Relaxed structures: NbGa11Se18

A second Nb atom was put on Ga sites at different distances from the first, in Nb-doped Ga2Se3. All runs used one cell of 30 atoms, in which the atoms and the lattice relaxed.

NbGa11Se18 (P1), spin-polarized, relaxed in HSE06:
30
Lattice="-1.289 -5.9584 -6.3991 -1.2883 5.9713 -6.411 8.8732 0.0072 -6.392" pbc="T T T"
Ga 5.188 -0.962 -15.999
Se 3.884 0.987 -15.257
Ga 7.356 2.97 -12.87
Ga 3.987 -2.989 -12.819
Ga 4.2 1.027 -12.809
Se 6.36 -2.938 -12.092
Se 2.997 3.051 -12.078
Se 2.899 -0.924 -12.046
Se 6.377 1.042 -11.951
Se 6.254 5.029 -12.049
Se -0.376 1.045 -11.945
Nb -0.432 -2.989 -9.656
Ga 6.33 -2.95 -9.631
Ga 3.231 -0.984 -9.601
Ga 2.947 3.012 -9.621
Se 1.863 0.934 -8.885
Se -1.466 2.888 -8.934
Se 5.314 2.949 -8.882
Se 1.997 -2.97 -8.846
Se -1.476 -0.961 -8.78
Se 5.407 -0.981 -8.753
Se 1.947 4.962 -8.782
Ga -1.278 -4.981 -6.371
Ga 1.922 -2.982 -6.397
Ga 2.103 1.014 -6.443
Se 0.859 3.044 -5.817
Se 0.787 -0.929 -5.656
Se 4.263 1.046 -5.534
Ga 1.048 -1.055 -3.208
Se -0.291 0.854 -2.405

NbGa11Se18 (P1), spin-polarized, relaxed in PBEsol:
30
Lattice="-1.2373 -5.8221 -6.3065 -1.2431 5.8521 -6.3331 8.7758 0.01 -6.3544" pbc="T T T"
Ga 5.17 -0.931 -15.826
Se 3.819 0.994 -15.11
Ga 4.011 -2.916 -12.677
Ga 4.195 1.029 -12.671
Ga 7.323 2.916 -12.745
Ga 7.542 -4.846 -12.619
Se 6.374 -2.768 -11.983
Se 3.051 3.087 -11.962
Se 6.138 4.933 -11.959
Se 2.842 -0.89 -11.944
Se -0.285 0.982 -11.756
Se 6.375 0.971 -11.809
Nb -0.399 -2.916 -9.537
Ga 6.297 -2.866 -9.532
Ga 3.218 -0.961 -9.506
Ga 2.959 2.963 -9.515
Se 1.993 -2.978 -8.784
Se 1.803 0.923 -8.801
Se -1.363 2.751 -8.84
Se 5.319 2.8 -8.822
Se -1.381 -0.898 -8.631
Se 5.388 -0.896 -8.623
Se 1.992 4.923 -8.647
Ga 2.117 1.003 -6.364
Ga 1.935 -2.922 -6.327
Se 0.923 3.073 -5.739
Se 0.738 -0.897 -5.611
Se 4.278 0.972 -5.45
Ga 1.055 -1.038 -3.174
Se -0.334 0.846 -2.395

NbGa11Se18 (P1), spin-polarized, relaxed in r2SCAN:
30
Lattice="-1.2779 -5.9238 -6.3821 -1.278 5.9402 -6.3971 8.8519 0.0081 -6.3871" pbc="T T T"
Ga 5.183 -0.951 -15.966
Se 3.87 0.991 -15.23
Ga 3.992 -2.975 -12.793
Ga 4.197 1.024 -12.784
Ga 7.347 2.952 -12.849
Se 6.361 -2.902 -12.071
Se 3.01 3.053 -12.054
Se 2.889 -0.92 -12.027
Se 6.231 5.001 -12.03
Se -0.356 1.024 -11.92
Se 6.375 1.02 -11.933
Nb -0.418 -2.967 -9.638
Ga 6.323 -2.926 -9.612
Ga 3.231 -0.974 -9.584
Ga 2.95 3.003 -9.6
Se 1.851 0.933 -8.872
Se -1.445 2.859 -8.916
Se 5.313 2.918 -8.87
Se 2.001 -2.964 -8.83
Se -1.461 -0.939 -8.753
Se 1.956 4.955 -8.766
Se 5.405 -0.956 -8.735
Ga 1.928 -2.969 -6.38
Ga 2.103 1.008 -6.431
Ga -1.27 -4.953 -6.348
Se 0.871 3.045 -5.808
Se 0.777 -0.924 -5.647
Se 4.264 1.023 -5.529
Ga 1.047 -1.048 -3.2
Se -0.297 0.855 -2.401

NbGa5Se9 (P1), close pair, relaxed in HSE06:
30
Lattice="-1.0447 -5.6332 -6.1634 -1.0909 6.1726 -6.65 8.9762 0.2302 -6.7186" pbc="T T T"
Nb 5.891 -1.079 -16.538
Se 4.714 1.24 -15.406
Ga 4.677 1.598 -12.99
Ga 4.376 -2.481 -12.866
Se 6.72 5.642 -12.703
Se 3.377 3.544 -12.283
Se 0.151 1.652 -12.235
Se 6.693 -2.319 -12.113
Se 3.405 -0.356 -12.149
Se 6.991 2.299 -11.99
Nb -0.839 -2.654 -9.845
Ga 3.082 3.258 -9.84
Ga 6.502 -2.752 -9.681
Ga 3.308 -0.756 -9.676
Se -1.11 3.179 -9.286
Se 8.531 1.045 -9.165
Se 5.391 2.877 -9.107
Se 1.844 -2.616 -9.014
Se 1.974 1.213 -8.999
Se 2.21 5.278 -9.023
Se 5.41 -0.942 -8.653
Se -1.188 -0.712 -8.442
Ga -1.03 3.552 -6.91
Ga 2.13 -2.605 -6.606
Ga 2.307 1.342 -6.558
Ga -0.987 -4.442 -6.24
Se 1.212 3.494 -5.989
Se 0.993 -0.59 -5.721
Se 4.463 1.289 -5.656
Ga 1.141 -0.876 -3.266

NbGa5Se9 (P1), close pair, relaxed in PBEsol:
30
Lattice="-1.0075 -5.5023 -6.0836 -1.0625 6.0629 -6.5928 8.8724 0.2331 -6.6757" pbc="T T T"
Nb 5.821 -1.006 -16.378
Se 4.651 1.193 -15.317
Ga 4.669 1.592 -12.889
Ga 4.36 -2.412 -12.747
Se 6.594 5.571 -12.604
Se 3.405 3.578 -12.184
Se 3.322 -0.319 -12.056
Se 0.222 1.602 -12.095
Se 6.666 -2.141 -12.014
Se 6.968 2.265 -11.876
Ga 3.062 3.217 -9.762
Nb -0.753 -2.601 -9.731
Ga 6.452 -2.675 -9.607
Ga 3.278 -0.733 -9.589
Se -1.031 3.05 -9.237
Se 8.386 1.018 -9.094
Se 5.364 2.759 -9.061
Se 1.833 -2.618 -8.942
Se 1.897 1.202 -8.924
Se 2.234 5.246 -8.907
Se 5.355 -0.903 -8.5
Se -1.136 -0.662 -8.317
Ga -0.99 3.514 -6.87
Ga 2.143 -2.523 -6.53
Ga 2.29 1.341 -6.492
Ga -0.946 -4.303 -6.15
Se 1.25 3.514 -5.925
Se 0.926 -0.551 -5.667
Se 4.452 1.214 -5.589
Ga 1.143 -0.862 -3.222

NbGa5Se9 (P1), close pair, relaxed in r2SCAN:
30
Lattice="-1.0414 -5.6058 -6.1649 -1.0959 6.1359 -6.644 8.9686 0.2185 -6.7142" pbc="T T T"
Nb 5.877 -1.079 -16.526
Se 4.674 1.216 -15.415
Ga 4.675 1.585 -12.992
Ga 4.37 -2.479 -12.854
Se 6.694 5.594 -12.696
Se 3.373 3.531 -12.276
Se 0.145 1.62 -12.222
Se 6.69 -2.303 -12.115
Se 3.385 -0.362 -12.147
Se 6.974 2.23 -11.999
Nb -0.809 -2.636 -9.831
Ga 3.079 3.238 -9.835
Ga 6.499 -2.745 -9.685
Ga 3.308 -0.759 -9.675
Se -1.114 3.14 -9.279
Se 8.534 1.027 -9.153
Se 5.381 2.846 -9.092
Se 1.852 -2.621 -8.998
Se 1.964 1.199 -8.994
Se 2.211 5.258 -9.024
Se 5.414 -0.93 -8.662
Se -1.179 -0.665 -8.451
Ga -1.041 3.516 -6.903
Ga 2.137 -2.598 -6.589
Ga 2.303 1.325 -6.553
Ga -0.984 -4.421 -6.234
Se 1.208 3.476 -5.992
Se 0.98 -0.594 -5.713
Se 4.458 1.259 -5.651
Ga 1.146 -0.88 -3.259

NbGa5Se9 (P1), middle pair, spin-polarized, relaxed in HSE06:
30
Lattice="-1.331 -5.9947 -6.4621 -1.3307 5.9947 -6.4622 8.8741 0.0004 -6.3911" pbc="T T T"
Ga 5.11 -0.978 -16.131
Se 3.822 0.977 -15.336
Nb 3.949 -2.99 -12.923
Ga 4.133 1.063 -12.885
Ga 7.316 2.969 -12.91
Se 2.927 3.093 -12.173
Se 6.377 -3.04 -12.092
Se 2.833 -0.863 -12.053
Se -0.379 1.003 -12.063
Se 6.249 5.054 -12.115
Se 6.321 1.026 -12.045
Nb -0.488 -3.005 -9.728
Ga 2.879 3.026 -9.714
Ga 6.334 -2.987 -9.637
Ga 3.198 -0.964 -9.62
Se -1.509 2.902 -8.978
Se 5.255 2.964 -9.03
Se 1.94 -2.954 -8.897
Se -1.57 -0.987 -8.867
Se 1.812 0.942 -8.919
Se 5.389 -1.003 -8.796
Se 1.884 4.97 -8.85
Ga 2.004 0.979 -6.473
Ga -1.239 -5.031 -6.424
Ga 1.896 -3.007 -6.442
Se 0.817 3.031 -5.834
Se 0.715 -0.976 -5.679
Se 4.197 0.987 -5.6
Ga 1.027 -1.063 -3.227
Se -0.274 0.863 -2.396

NbGa5Se9 (P1), middle pair, spin-polarized, relaxed in PBEsol:
30
Lattice="-1.2719 -5.8497 -6.3727 -1.272 5.8494 -6.3725 8.7886 -0.0001 -6.3657" pbc="T T T"
Ga 5.136 -0.963 -15.95
Se 3.787 0.959 -15.19
Nb 3.973 -2.91 -12.795
Ga 4.159 1.05 -12.75
Ga 7.305 2.892 -12.785
Se 3.005 3.111 -12.054
Se 6.362 -2.871 -12.015
Se 2.802 -0.851 -11.951
Se 6.151 4.93 -12.019
Se -0.274 0.91 -11.863
Se 6.347 0.927 -11.907
Nb -0.419 -2.94 -9.613
Ga 6.313 -2.896 -9.554
Ga 2.911 2.958 -9.602
Ga 3.201 -0.949 -9.513
Se -1.39 2.739 -8.871
Se 5.286 2.791 -8.94
Se 1.969 -2.979 -8.831
Se 1.756 0.919 -8.836
Se -1.436 -0.937 -8.715
Se 5.392 -0.91 -8.673
Se 1.953 4.923 -8.723
Ga 1.919 -2.954 -6.37
Ga 2.014 0.962 -6.395
Ga -1.194 -4.9 -6.331
Se 0.892 3.058 -5.758
Se 0.664 -0.96 -5.634
Se 4.231 0.934 -5.527
Ga 1.037 -1.05 -3.195
Se -0.319 0.852 -2.396

NbGa5Se9 (P1), middle pair, spin-polarized, relaxed in r2SCAN:
30
Lattice="-1.3194 -5.9582 -6.4475 -1.3188 5.9586 -6.4481 8.8623 0.0009 -6.3905" pbc="T T T"
Ga 5.113 -0.969 -16.105
Se 3.816 0.979 -15.314
Nb 3.968 -2.976 -12.905
Ga 4.139 1.057 -12.864
Ga 7.317 2.947 -12.892
Se 2.945 3.091 -12.153
Se 6.389 -3.002 -12.078
Se 6.233 5.022 -12.104
Se 2.834 -0.865 -12.038
Se -0.354 0.975 -12.039
Se 6.328 0.998 -12.034
Nb -0.463 -2.984 -9.709
Ga 2.885 3.014 -9.696
Ga 6.337 -2.96 -9.622
Ga 3.203 -0.954 -9.602
Se -1.486 2.869 -8.958
Se 5.259 2.929 -9.018
Se 1.957 -2.954 -8.883
Se 1.802 0.938 -8.908
Se -1.551 -0.967 -8.849
Se 5.396 -0.973 -8.785
Se 1.896 4.962 -8.838
Ga 2.002 0.97 -6.462
Ga -1.228 -5.003 -6.406
Ga 1.905 -2.997 -6.426
Se 0.829 3.03 -5.823
Se 0.704 -0.977 -5.671
Se 4.199 0.966 -5.595
Ga 1.026 -1.056 -3.221
Se -0.28 0.866 -2.395

NbGa5Se9 (P1), far pair, spin-polarized, relaxed in HSE06:
30
Lattice="-1.2539 -5.9944 -6.4484 -1.2536 5.9785 -6.4337 8.9572 -0.0078 -6.4927" pbc="T T T"
Ga 5.322 -1.052 -16.193
Se 4.047 0.926 -15.517
Nb 4.253 1.053 -12.961
Ga 7.563 2.989 -13.037
Ga 4.077 -3.07 -12.928
Se 6.472 -2.979 -12.266
Se 6.397 4.993 -12.201
Se 3.016 -1.018 -12.099
Se 6.531 1.067 -12.096
Se 3 3.114 -12.087
Se -0.319 1.044 -12.004
Ga 6.442 -2.994 -9.808
Nb -0.358 -3.039 -9.739
Ga 3.305 -1.04 -9.65
Ga 2.972 3.033 -9.641
Se -1.396 2.891 -8.999
Se 5.355 2.946 -8.955
Se 2.05 -3.001 -8.861
Se -1.426 -1.021 -8.866
Se 1.943 0.903 -8.939
Se 5.505 -1.065 -8.845
Se 1.977 4.979 -8.78
Ga 2.167 0.993 -6.494
Ga -1.246 -5.01 -6.427
Ga 1.907 -2.961 -6.413
Se 0.969 3.051 -5.855
Se 0.788 -0.902 -5.684
Se 4.335 0.982 -5.605
Ga 1.062 -1.041 -3.231
Se -0.282 0.862 -2.419

NbGa5Se9 (P1), far pair, spin-polarized, relaxed in PBEsol:
30
Lattice="-1.2119 -5.8566 -6.3611 -1.2112 5.8508 -6.3558 8.8427 -0.0023 -6.4459" pbc="T T T"
Ga 5.276 -1.028 -16.01
Se 3.969 0.94 -15.34
Ga 7.497 2.935 -12.907
Ga 7.627 -4.893 -12.773
Ga 4.074 -3.01 -12.783
Nb 4.227 1.038 -12.831
Se 6.457 -2.813 -12.156
Se 6.25 4.892 -12.097
Se 2.958 -0.962 -12
Se 6.484 0.982 -11.96
Se 3.048 3.101 -11.98
Se -0.244 0.954 -11.819
Ga 6.391 -2.885 -9.702
Nb -0.313 -2.959 -9.622
Ga 3.282 -1.001 -9.544
Ga 2.969 2.984 -9.53
Se -1.299 2.754 -8.909
Se 5.343 2.789 -8.888
Se 2.057 -3.015 -8.798
Se 1.862 0.894 -8.849
Se -1.335 -0.959 -8.726
Se 5.482 -0.945 -8.722
Se 2.014 4.949 -8.65
Ga 2.165 0.972 -6.412
Ga 1.906 -2.917 -6.343
Se 1.022 3.071 -5.771
Se 0.726 -0.88 -5.64
Se 4.331 0.892 -5.512
Ga 1.062 -1.016 -3.199
Se -0.323 0.869 -2.413

NbGa5Se9 (P1), far pair, spin-polarized, relaxed in r2SCAN:
30
Lattice="-1.2443 -5.9616 -6.4346 -1.2431 5.9486 -6.4228 8.9363 -0.0056 -6.4903" pbc="T T T"
Ga 5.314 -1.038 -16.168
Se 4.033 0.938 -15.494
Ga 7.553 2.972 -13.021
Ga 4.081 -3.064 -12.907
Nb 4.238 1.04 -12.944
Se 6.471 -2.945 -12.253
Se 6.373 4.968 -12.19
Se 3.001 -1.019 -12.082
Se 6.524 1.046 -12.087
Se 3.013 3.109 -12.069
Se -0.299 1.019 -11.986
Ga 6.437 -2.962 -9.795
Nb -0.336 -3.014 -9.722
Ga 3.306 -1.028 -9.632
Ga 2.976 3.027 -9.621
Se -1.375 2.867 -8.986
Se 1.93 0.904 -8.929
Se 5.354 2.918 -8.946
Se 2.061 -2.999 -8.846
Se -1.41 -0.999 -8.846
Se 5.508 -1.027 -8.84
Se 1.987 4.979 -8.771
Ga 2.166 0.984 -6.485
Ga -1.239 -4.985 -6.409
Ga 1.911 -2.951 -6.395
Se 0.98 3.05 -5.843
Se 0.776 -0.899 -5.677
Se 4.336 0.95 -5.606
Ga 1.061 -1.03 -3.225
Se -0.286 0.87 -2.418
